Ag9In2Sn (P-3m1)

The starting structure is that of Ag3In (Pm-3m), with 1/3 of the In replaced by Sn in one ordered arrangement.

PBEsol: plane-wave DFT (VASP), gave the structure
MACE-MPA-0: machine-learned potential, relaxed for itself

Computing times, on virtual CPUs of a shared server
Method | k-points | One run
PBEsol (VASP) | 6×6×4 | 3 min on 2 CPUs
SCAN (VASP) | 6×6×4 | 3.1 min on 6 CPUs
MACE-MPA-0 | n/a | under 1 s on 1 CPU
One run is the wall time to compute the 12-atom cell from scratch, at fixed geometry with those k-points, plus any analysis of its bands, orbitals and charges, which differs between methods.

The density of states is a broadened average over interpolated bands, and can be 20% or more from the value at the Fermi level itself. PBEsol: This metal's shear constants change too much with the k-mesh or smearing to give.

The crystal is trigonal, P-3m1 (No. 164), with a = 5.887 Å, c = 7.152 Å. Its sites are Ag 3f (0, 1/2, 1/2), 6i (0.3347, 0.1674, 0.165); In 2d (1/3, 2/3, 0.167); Sn 1b (0, 0, 1/2).

Property | Method and value
Formation energy (eV/atom) | PBEsol gives −0.049, MACE-MPA-0 gives −0.035
Bulk modulus (GPa) | MACE-MPA-0 gives 68
Density of states within 0.4 eV of E_F (states/eV per atom) | PBEsol gives 0.29

At 0 K, MACE-MPA-0 finds no imaginary vibration in a supercell of 48 atoms.